Crystal record: Y2CoNi3Si4 (P-4m2)

This crystal was built from Y2CoNi3Ge4 (P-4m2) by replacing Ge by Si.

VASP relaxed the cell in PBEsol, with PBE PAW potentials (Si, Co, Ni, Y_sv), a 450 eV cutoff, Gaussian smearing of 0.1 eV. That geometry also served for r2SCAN (VASP) and MS-PBEl (VASP). A copy was also relaxed with the machine-learned potential PET-OMat-S.

Computing times, on virtual CPUs of a shared Intel Xeon server
Method | k-points | One run
PBEsol (VASP) | 8×8×4 | not given
r2SCAN (VASP) | 8×8×4 | not given
MS-PBEl (VASP) | 8×8×4 | not given
PET-OMat-S | n/a | under 1 s on 1 CPU
PBEsol+DMFT (w2dynamics) | 10×10×4 | 15 min on 8 CPUs
One run is the wall time to compute the 10-atom cell from scratch, at fixed geometry with those k-points, plus any analysis of its bands, orbitals and charges, which differs between methods. DMFT's k-points and times are for primitive cells, which can have fewer atoms, and one run covers its bands and all the iterations of its loop.

MS-PBEl is a meta-GGA “made simple”, meant for molecules on metals. The density of states is a broadened average over interpolated bands, and can be 20% or more from the value at the Fermi level itself. The spins were started parallel, and another order may lie lower. The k-mesh alone can make changes of about 3% in the density of states, so its trend here is hardly resolved.

data_Y2CoNi3Si4
_symmetry_space_group_name_H-M 'P-4m2'
_symmetry_Int_Tables_number 115
_cell_length_a 3.886
_cell_length_b 3.886
_cell_length_c 9.502
_cell_angle_alpha 90
_cell_angle_beta 90
_cell_angle_gamma 90
loop_
_atom_site_label
_atom_site_fract_x
_atom_site_fract_y
_atom_site_fract_z
Co1 0 0 0
Ni1 0.5 0.5 0
Ni2 0 0.5 0.3719
Si1 0.5 0.5 0.5
Si2 0 0 0.5
Si3 0 0.5 0.1292
Y1 0.5 0 0.2516

At 0 K, PET-OMat-S finds no imaginary vibration in a supercell of 40 atoms.

Property | Method and value
Formation energy (eV/atom) | PBEsol gives −0.910, PET-OMat-S gives −0.834
Spin moment per atom (μB) | PBEsol gives 0.05, r2SCAN gives 0.08, MS-PBEl gives 0.07
Volume per atom (Å³) | PBEsol gives 14.35, PET-OMat-S gives 14.76
Bulk modulus (GPa) | PET-OMat-S gives 138
Density of states at E_F (states/eV per atom) | PBEsol gives 0.52, r2SCAN gives 0.39, MS-PBEl gives 0.41

It has no band gap in PBEsol, and the states at the Fermi level are mainly Ni d and Co d. Dynamical mean-field theory (PBEsol+DMFT in w2dynamics; U = 7.3 eV and J = 0.88 eV on Co d; U = 8.5 eV and J = 0.93 eV on Ni d) describes the paramagnet at 600 K. Such results depend on U and J. The paramagnet is a Fermi liquid. It has a mass enhancement of 1.3 and no large unscreened d moment.